Computed properties of Sr2Ag2Al (Immm)

This crystal was modelled from Sr2Zn2Al (Immm) by replacing Zn by Ag.

How was it computed?
The geometry is from PBEsol (our DFT code, 420 eV cutoff) under symmetry constraints. Values from the hybrid HSE06 (our DFT code) follow a separate relaxation.

Computing times, on virtual CPUs of a shared AMD EPYC server
Method | k-points | One run
PBEsol (our DFT code) | 10×10×10 | 41 s on 1 CPU
r2SCAN (our DFT code) | 10×10×10 | 83 s on 1 CPU
MS-B86bl (VASP) | 10×10×10 | not given
HSE06 (our DFT code) | 8×8×8 | 42 s on 8 CPUs
HSE12s (our DFT code) | 8×8×8 | 42 s on 8 CPUs
One run is the wall time to compute the 5-atom cell from scratch, at fixed geometry with those k-points, plus any analysis of its bands, orbitals and charges, which differs between methods.

The plasma energy is the unscreened one, from the bands' slopes on the Fermi surface, which was sampled on a fine grid of its own, and not on the k-mesh. It is not the plasmon's energy, which is shifted by transitions between bands. Among metals that have been measured, Drude fits to optical data mostly come within 10% of such values for simple and noble metals. They are up to about 40% lower for transition metals and their compounds, and lower still for strongly correlated ones. The mean over directions is a root mean square. The resistivity is only the part that phonons cause in a perfect, ordered crystal, by the Boltzmann equation with harmonic phonons and no thermal expansion. In tests, half of 74 compounds measured 1.1 to 2 times r2SCAN's value, or 1.2 to 2.1 times PBEsol's, in part from their defects. A quarter measured more, carbides often several times as much, and a few about a third less than was computed. The mean over directions is the inverse of the mean conductivity, and is near a polycrystal's value. HSE06 tends to make a metal's bands too wide and its moments too large, so a GGA is often nearer to measurement.

Where are the atoms?
The crystal is orthorhombic, Immm (No. 71), with a = 4.568 Å, b = 5.929 Å, c = 9.675 Å. Its sites are Al 2b (1/2, 0, 0); Ag 4g (0, 0.251, 0); Sr 4i (0, 0, 0.304).

What does the calculation predict?
Method | Formation energy (eV/atom) | Volume per atom (Å³) | Resistivity from phonons at 300 K (mean over directions), in μΩ cm | Drude plasma energy (mean over directions), in eV
PBEsol | −0.284 | 26.20 | 26.8 | 3.95
HSE06 | −0.266 | 27.88 | n/a | n/a

It has no band gap in PBEsol. It has none in HSE06 or HSE12s either.

What is known of its stability?
At 0 K, PBEsol finds no imaginary vibration in a supercell of 320 atoms.